Relaxed structures: Li2HfF6

One point defect at a time was put into Li2HfF6: F vacancy; N interstitial; H interstitial. The perfect cell has 27 atoms. Its lattice was held, and the atoms relaxed.

Li2HfF6 (P-31m), relaxed in HSE06:
{"group": "P-31m", "cell": {"a": 4.986, "c": 4.649}, "sites": [["F", "6k", 0, 0.3262, 0.255], ["Hf", "1a", 0, 0, 0], ["Li", "2d", "1/3", "2/3", 0.5]]}

A neutral F vacancy in Li2HfF6 (P-31m), 27-atom cell, spin-polarized, relaxed in HSE06:
26
Lattice="4.9863 0 4.6487 -2.4931 4.3182 4.6487 -2.4931 -4.3182 4.6487" pbc="T T T"
F 0.82 -1.409 3.445
F 3.304 0 3.387
F 0.82 1.409 3.445
F -1.695 -2.911 3.459
F -1.62 0 3.469
F -1.695 2.911 3.459
Hf 0.016 0 4.642
Hf 4.971 0 4.644
F -0.798 -1.405 5.831
F 1.639 0 5.832
F -0.798 1.405 5.831
Li 0.027 -2.819 7.034
Li -2.494 -1.442 6.964
Li 2.503 -1.432 6.984
Li -2.494 1.442 6.964
Li 2.503 1.432 6.984
Li 0.027 2.819 7.034
F 0.821 -1.398 8.126
F -1.616 0 8.095
F 0.821 1.398 8.126
Hf -0.017 0 9.313
F 1.673 -2.913 10.479
F -0.832 -1.423 10.474
F 1.614 0 10.491
F -0.832 1.423 10.474
F 1.673 2.913 10.479

A neutral F vacancy in Li2HfF6 (P-31m), 27-atom cell, spin-polarized, relaxed in PBEsol:
26
Lattice="4.9716 0 4.6223 -2.4858 4.3055 4.6223 -2.4858 -4.3055 4.6223" pbc="T T T"
F -1.688 -2.902 3.446
F 0.821 -1.412 3.429
F -1.619 0 3.45
F 3.303 0 3.374
F 0.821 1.412 3.429
F -1.688 2.902 3.446
Hf 0.018 0 4.616
Hf 4.949 0 4.62
F -0.8 -1.403 5.8
F 1.642 0 5.802
F -0.8 1.403 5.8
Li -2.486 -1.434 6.928
Li 2.492 -1.427 6.949
Li -2.486 1.434 6.928
Li 2.492 1.427 6.949
Li 0.019 -2.817 6.97
Li 0.019 2.817 6.97
F -1.614 0 8.041
F 0.821 -1.399 8.077
F 0.821 1.399 8.077
Hf -0.018 0 9.258
F 1.67 -2.902 10.426
F -0.827 -1.428 10.414
F 1.611 0 10.433
F -0.827 1.428 10.414
F 1.67 2.902 10.426

A neutral F vacancy in Li2HfF6 (P-31m), 27-atom cell, spin-polarized, relaxed in r2SCAN:
26
Lattice="4.9423 0 4.62 -2.4712 4.2802 4.62 -2.4712 -4.2802 4.62" pbc="T T T"
F -1.668 -2.875 3.435
F 0.818 -1.412 3.425
F -1.619 0 3.443
F 3.266 0 3.371
F 0.818 1.412 3.425
F -1.668 2.875 3.435
Hf 0.015 0 4.615
Hf 4.936 0 4.623
F -0.803 -1.406 5.8
F 1.637 0 5.803
F -0.803 1.406 5.8
Li -2.474 -1.428 6.923
Li 2.48 -1.421 6.94
Li -2.474 1.428 6.923
Li 2.48 1.421 6.94
Li 0.022 -2.802 6.978
Li 0.022 2.802 6.978
F -1.611 0 8.037
F 0.823 -1.4 8.07
F 0.823 1.4 8.07
Hf -0.012 0 9.253
F 1.651 -2.873 10.418
F -0.831 -1.421 10.414
F 1.617 0 10.43
F -0.831 1.421 10.414
F 1.651 2.873 10.418

A neutral N interstitial in Li2HfF6 (P-31m), 27-atom cell, spin-polarized, relaxed in HSE06:
28
Lattice="4.9863 0 4.6487 -2.4931 4.3182 4.6487 -2.4931 -4.3182 4.6487" pbc="T T T"
F -1.551 0.01 3.028
F -1.687 -2.885 3.503
F 3.349 0.01 3.451
F -1.687 2.904 3.503
F 0.698 -1.343 3.578
F 0.698 1.362 3.578
Hf -0.353 0.01 4.689
Hf 4.958 0.01 4.655
F 1.386 0.01 5.792
F -0.855 -1.519 5.915
F -0.855 1.538 5.915
F -3.282 0.01 6.264
Li 2.369 -1.406 6.746
Li 2.369 1.425 6.746
Li -0.05 -2.936 7.014
Li -0.05 2.955 7.014
Li -2.473 -1.623 7.195
Li -2.473 1.642 7.195
F 0.718 -1.484 8.008
F 0.718 1.503 8.008
F -1.608 0.01 8.098
Hf 0.042 0.01 9.18
N 2.247 0.01 9.577
F 1.651 -2.822 10.39
F -0.728 -1.342 10.445
F -0.728 1.362 10.445
F 1.651 2.842 10.39
F -3.412 0.01 10.524

A neutral N interstitial in Li2HfF6 (P-31m), 27-atom cell, spin-polarized, relaxed in PBEsol:
28
Lattice="4.9716 0 4.6223 -2.4858 4.3055 4.6223 -2.4858 -4.3055 4.6223" pbc="T T T"
F -1.559 0.01 3.011
F 3.327 0.01 3.439
F -1.687 -2.875 3.472
F -1.687 2.895 3.472
F 0.702 -1.335 3.559
F 0.702 1.354 3.559
Hf 4.937 0.01 4.63
Hf -0.348 0.01 4.672
F 1.378 0.01 5.781
F -0.855 -1.527 5.882
F -0.855 1.546 5.882
F -3.304 0.01 6.213
Li 2.359 -1.418 6.725
Li 2.359 1.437 6.725
Li -0.047 -2.935 6.966
Li -0.047 2.954 6.966
Li -2.453 -1.606 7.151
Li -2.453 1.625 7.151
F 0.719 -1.497 7.973
F -1.581 0.01 8.039
F 0.719 1.516 7.973
Hf 0.066 0.01 9.139
N 2.275 0.01 9.476
F 1.644 -2.808 10.336
F 1.644 2.827 10.336
F -0.747 -1.336 10.386
F -0.747 1.355 10.386
F -3.399 0.01 10.458

A neutral N interstitial in Li2HfF6 (P-31m), 27-atom cell, spin-polarized, relaxed in r2SCAN:
28
Lattice="4.9423 0 4.62 -2.4712 4.2802 4.62 -2.4712 -4.2802 4.62" pbc="T T T"
F -1.524 0.01 3
F 3.296 0.01 3.433
F -1.682 -2.842 3.474
F 0.721 -1.341 3.549
F 0.721 1.36 3.549
F -1.682 2.861 3.474
Hf 4.901 0.01 4.631
Hf -0.321 0.01 4.663
F 1.404 0.01 5.772
F -0.843 -1.517 5.88
F -0.843 1.536 5.88
F -3.297 0.01 6.219
Li 2.354 -1.415 6.741
Li 2.354 1.434 6.741
Li -0.045 -2.914 6.959
Li -0.045 2.934 6.959
Li -2.443 -1.591 7.135
Li -2.443 1.61 7.135
F 0.713 -1.485 7.965
F -1.602 0.01 8.039
F 0.713 1.504 7.965
Hf 0.044 0.01 9.139
N 2.25 0.01 9.481
F 1.63 -2.77 10.328
F 1.63 2.789 10.328
F -0.764 -1.338 10.389
F -0.764 1.357 10.389
F -3.376 0.01 10.455

A neutral H interstitial in Li2HfF6 (P-31m), 27-atom cell, spin-polarized, relaxed in HSE06 (doubtful: the cell, or its vacuum, may be too small for this result):
28
Lattice="4.9863 0 4.6487 -2.4931 4.3182 4.6487 -2.4931 -4.3182 4.6487" pbc="T T T"
Hf -0.093 -0.085 0.365
F 0.865 -1.519 3.401
F -1.814 0.028 3.401
F 3.377 0.023 3.623
F -1.735 2.974 3.623
F -1.676 -2.827 3.83
Hf 0.037 0.14 4.237
H -1.275 -2.131 4.633
F -0.876 -1.44 5.425
F 1.548 0.025 5.631
F -0.818 1.391 5.631
Li 2.295 -1.316 6.808
Li -2.354 1.368 6.808
Li 2.392 1.506 6.955
Li 0.042 2.863 6.955
Li 0.141 -2.956 7.099
Li -2.696 -1.318 7.099
F -1.554 -2.616 8.024
F 0.787 -1.347 8.044
F -1.626 0.046 8.044
F 0.776 1.421 8.077
Hf -0.03 0.024 9.278
F 1.569 -2.749 10.506
F -0.837 -1.373 10.478
F -3.232 0.022 10.506
F 1.565 0.004 10.511
F -0.846 1.395 10.511
F 1.498 2.67 10.529

A neutral H interstitial in Li2HfF6 (P-31m), 27-atom cell, spin-polarized, relaxed in PBEsol (doubtful: the cell, or its vacuum, may be too small for this result):
28
Lattice="4.9716 0 4.6223 -2.4858 4.3055 4.6223 -2.4858 -4.3055 4.6223" pbc="T T T"
Hf -0.101 -0.099 0.317
F 0.843 -1.506 3.401
F -1.792 0.015 3.401
F 3.343 0.019 3.575
F -1.722 2.943 3.575
F -1.666 -2.81 3.77
Hf 0.042 0.149 4.264
H -1.272 -2.127 4.603
F -0.879 -1.446 5.434
F 1.569 0.032 5.629
F -0.823 1.413 5.629
Li 2.314 -1.328 6.8
Li -2.373 1.378 6.8
Li 2.4 1.492 6.913
Li 0.026 2.862 6.913
Li 0.113 -2.928 7.026
Li -2.658 -1.329 7.026
F -1.549 -2.606 8.001
F 0.789 -1.348 7.998
F -1.628 0.047 7.998
F 0.777 1.423 8.029
Hf -0.03 0.024 9.224
F 1.582 -2.749 10.426
F -0.837 -1.373 10.42
F -3.238 0.034 10.426
F 1.49 2.657 10.448
F 1.568 0.003 10.451
F -0.848 1.397 10.451

A neutral H interstitial in Li2HfF6 (P-31m), 27-atom cell, spin-polarized, relaxed in r2SCAN (doubtful: the cell, or its vacuum, may be too small for this result):
28
Lattice="4.9423 0 4.62 -2.4712 4.2802 4.62 -2.4712 -4.2802 4.62" pbc="T T T"
Hf -0.103 -0.103 0.322
F 0.844 -1.508 3.399
F -1.794 0.015 3.399
F 3.316 0.02 3.566
F -1.706 2.92 3.566
F -1.652 -2.786 3.766
Hf 0.044 0.152 4.26
H -1.266 -2.117 4.596
F -0.877 -1.443 5.435
F 1.569 0.031 5.635
F -0.824 1.412 5.635
Li 2.3 -1.325 6.807
Li -2.363 1.367 6.807
Li 2.383 1.485 6.91
Li 0.029 2.844 6.91
Li 0.111 -2.904 7.011
Li -2.636 -1.318 7.011
F -1.534 -2.582 7.99
F 0.789 -1.347 7.992
F -1.627 0.048 7.992
F 0.778 1.423 8.025
Hf -0.03 0.024 9.22
F 1.567 -2.722 10.421
F -0.837 -1.374 10.416
F -3.207 0.034 10.421
F 1.568 0.002 10.448
F -0.848 1.397 10.448
F 1.475 2.63 10.449
